Relaxed structures: ZrSe2

Hydrostatic pressure was applied to ZrSe2. The atoms and the lattice relaxed at each pressure.

ZrSe2 (R-3m), relaxed in rev-vdW-DF2 (Quantum ESPRESSO):
{"group": "R-3m", "cell": {"a": 3.773, "c": 19.055}, "sites": [["Se", "6c", 0, 0, 0.25], ["Zr", "3a", 0, 0, 0]]}

ZrSe2 (R-3m), relaxed in LDA (SIESTA):
{"group": "R-3m", "cell": {"a": 3.734, "c": 18.633}, "sites": [["Se", "6c", 0, 0, 0.2486], ["Zr", "3a", 0, 0, 0]]}

ZrSe2 (R-3m), at 1 GPa, relaxed in r2SCAN+D3(BJ) (VASP):
{"group": "R-3m", "cell": {"a": 3.77, "c": 18.591}, "sites": [["Se", "6c", 0, 0, 0.249], ["Zr", "3a", 0, 0, 0]]}

ZrSe2 (R-3m), at 1 GPa, relaxed in rev-vdW-DF2 (Quantum ESPRESSO):
{"group": "R-3m", "cell": {"a": 3.752, "c": 18.649}, "sites": [["Se", "6c", 0, 0, 0.248], ["Zr", "3a", 0, 0, 0]]}

ZrSe2 (R-3m), at 1 GPa, relaxed in r2SCAN+rVV10 (VASP):
{"group": "R-3m", "cell": {"a": 3.776, "c": 18.662}, "sites": [["Se", "6c", 0, 0, 0.2492], ["Zr", "3a", 0, 0, 0]]}

ZrSe2 (R-3m), at 1 GPa, relaxed in LDA (SIESTA):
{"group": "R-3m", "cell": {"a": 3.712, "c": 18.282}, "sites": [["Se", "6c", 0, 0, 0.2467], ["Zr", "3a", 0, 0, 0]]}

ZrSe2 (R-3m), at 2 GPa, relaxed in r2SCAN+D3(BJ) (VASP):
{"group": "R-3m", "cell": {"a": 3.752, "c": 18.323}, "sites": [["Se", "6c", 0, 0, 0.2476], ["Zr", "3a", 0, 0, 0]]}

ZrSe2 (R-3m), at 2 GPa, relaxed in rev-vdW-DF2 (Quantum ESPRESSO):
{"group": "R-3m", "cell": {"a": 3.728, "c": 18.362}, "sites": [["Se", "6c", 0, 0, 0.2463], ["Zr", "3a", 0, 0, 0]]}

ZrSe2 (R-3m), at 2 GPa, relaxed in r2SCAN+rVV10 (VASP):
{"group": "R-3m", "cell": {"a": 3.758, "c": 18.385}, "sites": [["Se", "6c", 0, 0, 0.2478], ["Zr", "3a", 0, 0, 0]]}

ZrSe2 (R-3m), at 2 GPa, relaxed in LDA (SIESTA):
{"group": "R-3m", "cell": {"a": 3.693, "c": 18.039}, "sites": [["Se", "6c", 0, 0, 0.2453], ["Zr", "3a", 0, 0, 0]]}

ZrSe2 (R-3m), at 3 GPa, relaxed in r2SCAN+D3(BJ) (VASP):
{"group": "R-3m", "cell": {"a": 3.735, "c": 18.117}, "sites": [["Se", "6c", 0, 0, 0.2465], ["Zr", "3a", 0, 0, 0]]}

ZrSe2 (R-3m), at 3 GPa, relaxed in rev-vdW-DF2 (Quantum ESPRESSO):
{"group": "R-3m", "cell": {"a": 3.709, "c": 18.161}, "sites": [["Se", "6c", 0, 0, 0.2452], ["Zr", "3a", 0, 0, 0]]}

ZrSe2 (R-3m), at 3 GPa, relaxed in r2SCAN+rVV10 (VASP):
{"group": "R-3m", "cell": {"a": 3.741, "c": 18.174}, "sites": [["Se", "6c", 0, 0, 0.2467], ["Zr", "3a", 0, 0, 0]]}

ZrSe2 (R-3m), at 3 GPa, relaxed in LDA (SIESTA):
{"group": "R-3m", "cell": {"a": 3.676, "c": 17.837}, "sites": [["Se", "6c", 0, 0, 0.2441], ["Zr", "3a", 0, 0, 0]]}

ZrSe2 (R-3m), at 4 GPa, relaxed in r2SCAN+D3(BJ) (VASP):
{"group": "R-3m", "cell": {"a": 3.719, "c": 17.948}, "sites": [["Se", "6c", 0, 0, 0.2456], ["Zr", "3a", 0, 0, 0]]}

ZrSe2 (R-3m), at 4 GPa, relaxed in rev-vdW-DF2 (Quantum ESPRESSO):
{"group": "R-3m", "cell": {"a": 3.692, "c": 17.975}, "sites": [["Se", "6c", 0, 0, 0.2441], ["Zr", "3a", 0, 0, 0]]}

ZrSe2 (R-3m), at 4 GPa, relaxed in r2SCAN+rVV10 (VASP):
{"group": "R-3m", "cell": {"a": 3.726, "c": 18.002}, "sites": [["Se", "6c", 0, 0, 0.2458], ["Zr", "3a", 0, 0, 0]]}

ZrSe2 (R-3m), at 4 GPa, relaxed in LDA (SIESTA):
{"group": "R-3m", "cell": {"a": 3.66, "c": 17.684}, "sites": [["Se", "6c", 0, 0, 0.2432], ["Zr", "3a", 0, 0, 0]]}
